Computed properties of Ag6ZnAl (P4/mmm)

Ag6ZnAl was derived from Ag6ZnIn (P4/mmm; itself made from Ag3In by substitution) by replacing In by Al.

Method
VASP relaxed the cell in PBE, with PBE PAW potentials (Al, Zn, Ag), a 450 eV cutoff, Gaussian smearing of 0.1 eV. A copy was also relaxed with the machine-learned potential PET-OMAD-S.

Computing times, on virtual CPUs of a shared server
Method | k-points | One run
PBE (VASP) | 9×9×5 | 1.9 min on 1 CPU
PET-OMAD-S | n/a | under 1 s on 1 CPU
One run is the wall time to compute the 8-atom cell from scratch, at fixed geometry with those k-points, plus any analysis of its bands, orbitals and charges, which differs between methods.

The density of states is a broadened average over interpolated bands, and can be 20% or more from the value at the Fermi level itself. A review of the runs doubts the density of states from PBE (VASP), as the k-mesh, or the interpolation on it, may be too coarse.

Structure
data_Ag6ZnAl
_symmetry_space_group_name_H-M 'P4/mmm'
_symmetry_Int_Tables_number 123
_cell_length_a 4.085
_cell_length_b 4.085
_cell_length_c 8.2
_cell_angle_alpha 90
_cell_angle_beta 90
_cell_angle_gamma 90
loop_
_atom_site_label
_atom_site_fract_x
_atom_site_fract_y
_atom_site_fract_z
Zn1 0 0 0.5
Ag1 0.5 0.5 0
Ag2 0 0.5 0.2493
Ag3 0.5 0.5 0.5
Al1 0 0 0

Stability
At 0 K, PET-OMAD-S finds no imaginary vibration in a supercell of 32 atoms.

Properties
Property | PBE | PET-OMAD-S
Formation energy (eV/atom) | −0.042 | −0.063
Volume per atom (Å³) | 17.10 | 16.05
Bulk modulus (GPa) | n/a | 111
Density of states at E_F (states/eV per atom) | 0.31 | n/a

It has no band gap in PBE.